Relaxed structures: NbWTe4

In NbWTe4, a fraction x of the Nb atoms was replaced by Ta. Every composition used one cell of 12 atoms with 2 of these sites, and the atoms and the lattice relaxed.

NbWTe4 (Pmn21), relaxed in PBEsol (GPAW):
{"group": "Pmn2_1", "cell": {"a": 3.491, "b": 6.463, "c": 13.29}, "sites": [["Nb", "2a", 0, 0.5574, 0.5005], ["Te", "2a", 0, 0.1616, 0.4035], ["Te", "2a", 0, 0.3352, 0.8504], ["Te", "2a", 0, 0.6993, 0.1128], ["Te", "2a", 0, 0.8214, 0.6633], ["W", "2a", 0, 0.0838, 0.0148]]}

NbWTe4 (Pmn21), relaxed in PBE (CP2K):
{"group": "Pmn2_1", "cell": {"a": 3.545, "b": 6.574, "c": 14.189}, "sites": [["Nb", "2a", 0, 0.564, 0.5011], ["Te", "2a", 0, 0.1654, 0.4077], ["Te", "2a", 0, 0.3277, 0.8578], ["Te", "2a", 0, 0.6929, 0.1091], ["Te", "2a", 0, 0.8291, 0.6554], ["W", "2a", 0, 0.0781, 0.0141]]}

TaNbW2Te8 (Pm), relaxed in PBE (CP2K):
{"group": "Pm", "cell": {"a": 6.55, "b": 3.537, "c": 14.293, "beta": 90.11}, "sites": [["Nb", "1a", 0.5553, 0, 0.5008], ["Ta", "1b", 0.4435, 0.5, 0.0019], ["Te", "1a", 0.1565, 0, 0.4075], ["Te", "1a", 0.3374, 0, 0.859], ["Te", "1a", 0.6999, 0, 0.1087], ["Te", "1a", 0.8209, 0, 0.6543], ["Te", "1b", 0.1815, 0.5, 0.1553], ["Te", "1b", 0.299, 0.5, 0.6088], ["Te", "1b", 0.6637, 0.5, 0.3582], ["Te", "1b", 0.8417, 0.5, 0.9079], ["W", "1a", 0.0871, 0, 0.0143], ["W", "1b", 0.9135, 0.5, 0.5138]]}

TaWTe4 (Pmn21), relaxed in PBE (CP2K):
{"group": "Pmn2_1", "cell": {"a": 3.527, "b": 6.529, "c": 14.436}, "sites": [["Ta", "2a", 0, 0.5584, 0.5017], ["Te", "2a", 0, 0.16, 0.4079], ["Te", "2a", 0, 0.3355, 0.8598], ["Te", "2a", 0, 0.6976, 0.1082], ["Te", "2a", 0, 0.8208, 0.6539], ["W", "2a", 0, 0.0849, 0.014]]}
